Crystal record: FePtSi (Fdd2)

The starting structure is that of IrPdB (Fdd2), with Pd replaced by Fe, B replaced by Si, and Ir replaced by Pt.

Method
VASP relaxed the atoms and the lattice in PBE, with PBE PAW potentials (Si, Fe_pv, Pt), a 520 eV cutoff, Gaussian smearing of 0.1 eV and 5×5×5 k-points along the computed cell's own vectors. The spins are collinear and spin–orbit coupling is left out, so no moment has an orbital part. An atom's moment is the part within a sphere round it, so the atoms' moments needn't add up to the cell's. In a test, such moments on V to Ni lay typically 0.2 to 0.4 μB from measured ordered moments. In a test, a search of spin orders like the one below ended with antiparallel spins for three in four known antiferromagnets, and with parallel ones for seven in eight ferromagnets.

Computing times, on virtual CPUs of a shared server
Method | k-points | Work | Runs | Total CPU time
PBE (VASP) | 5×5×5 | 1 cell of 12 atoms, relaxed | 7 | 4.4 h
A total includes any relaxation, mostly from another method's geometry, and further runs for band edges, spin states, other properties or references, whose cells and meshes can differ.

A machine-learned potential finds that the relaxed structure, once disturbed, distorts and gains about 99 meV per atom or more. The PBE formation energy is against the pure elements, each relaxed by the same method, and has no fitted corrections. In a test on known compounds, such values lay typically 0.05 eV per atom from measured enthalpies, and over 0.18 in one case of ten. It doesn't show whether the crystal is stable against other compounds.

Structure
The crystal is orthorhombic (Fdd2). Its 12-atom cell in POSCAR format:
FePtSi
1.0
0 4.9555 3.7217
4.7403 0 3.7217
4.7403 4.9555 0
Si Fe Pt
4 4 4
Direct
0.0565 0.5259 0.0754
0.9078 0.1746 0.7241
0.5259 0.0565 0.3422
0.1746 0.9078 0.1935
0.759 0.426 0.9542
0.2958 0.3892 0.491
0.3892 0.2958 0.824
0.426 0.759 0.8608
0.6283 0.8268 0.0945
0.7996 0.1555 0.4232
0.1555 0.7996 0.6217
0.8268 0.6283 0.4504

Spin moments in μB, in the same order of atoms:
PBE: −0.07 −0.07 −0.07 −0.07 2.20 2.20 2.20 2.20 −0.03 −0.03 −0.03 −0.03

Results
Property | Method and value
Net spin moment of the 12-atom cell | PBE gives 8.17 μB
Formation energy | PBE gives −0.179 eV/atom
Volume | PBE gives 14.57 Å³ per atom

In PBE the state given has parallel spins, and no gap or one of under 0.1 eV. Its spins started with sizes of 3 μB on Fe. The crystal was first relaxed from a start with parallel spins, and two other patterns of signs were then tried at that geometry. The first state is the one given. The nearest other had antiparallel spins that cancel, and lay 3 meV per atom of Fe above it. So small a difference leaves the true order open. The relaxation kept the symmetry of the atoms and their starting spins. Any distortions of under 0.02 Å were then averaged out.